Relaxed structures: MgSnCTe

The outermost plane of Te on both faces of a (11-20) film of MgSnCTe was replaced by S or Se. The film has 16 atoms in its cell. They relaxed, at the in-plane lattice that an earlier step gave it.

A (11-20) film of MgSnCTe, about 8 Å thick (on the ordered crystal's own axes), relaxed in PBE (VASP):
16
Lattice="7.5139 -0.0009 0 -2.0053 6.4186 0 0 0 18.822" pbc="T T F"
Te -0.952 3.369 5.772
Mg 5.797 0.791 6.513
C 1.949 6.253 6.888
Sn 1.613 4.194 6.99
Mg 4.949 3.824 8.157
Te 0.115 0.075 8.423
C 2.85 3.107 8.414
Sn 2.96 0.849 8.468
Te -0.888 3.284 10.399
Sn 1.957 4.058 10.354
C 1.847 6.316 10.408
Mg 5.952 0.615 10.665
Sn 2.616 0.984 11.832
C 2.952 3.044 11.934
Mg 4.794 4 12.309
Te 0.05 0.16 13.05

A (11-20) film of MgSnCTe, about 8 Å thick (on the ordered crystal's own axes), with S for the outermost Te, relaxed in PBE (VASP):
16
Lattice="7.5139 -0.0009 0 -2.0053 6.4186 0 0 0 20.278" pbc="T T F"
S -0.969 3.274 6.971
Mg 5.81 0.961 7.285
Sn 1.56 4.175 7.696
C 2.043 6.226 7.739
Mg 4.985 3.801 8.852
Te 0.104 0.045 9.115
C 2.837 3.12 9.141
Sn 2.909 0.861 9.218
Sn 1.906 4.07 11.06
C 1.835 6.329 11.137
Te -0.898 3.254 11.162
Mg 5.988 0.592 11.426
C 3.046 3.016 12.539
Sn 2.562 0.966 12.582
Mg 4.807 4.17 12.993
S 0.034 0.064 13.307

A (11-20) film of MgSnCTe, about 8 Å thick (on the ordered crystal's own axes), with Se for the outermost Te, relaxed in PBE (VASP):
16
Lattice="7.5139 -0.0009 0 -2.0053 6.4186 0 0 0 20.278" pbc="T T F"
Se -0.952 3.322 6.792
Mg 5.804 0.892 7.266
Sn 1.581 4.187 7.718
C 1.999 6.241 7.672
Mg 4.97 3.807 8.871
Te 0.108 0.053 9.129
C 2.843 3.11 9.141
Sn 2.928 0.85 9.202
Te -0.895 3.263 11.149
Sn 1.925 4.059 11.076
C 1.841 6.319 11.137
Mg 5.972 0.597 11.407
Sn 2.584 0.978 12.56
C 3.001 3.032 12.606
Mg 4.801 4.101 13.012
Se 0.051 0.113 13.486
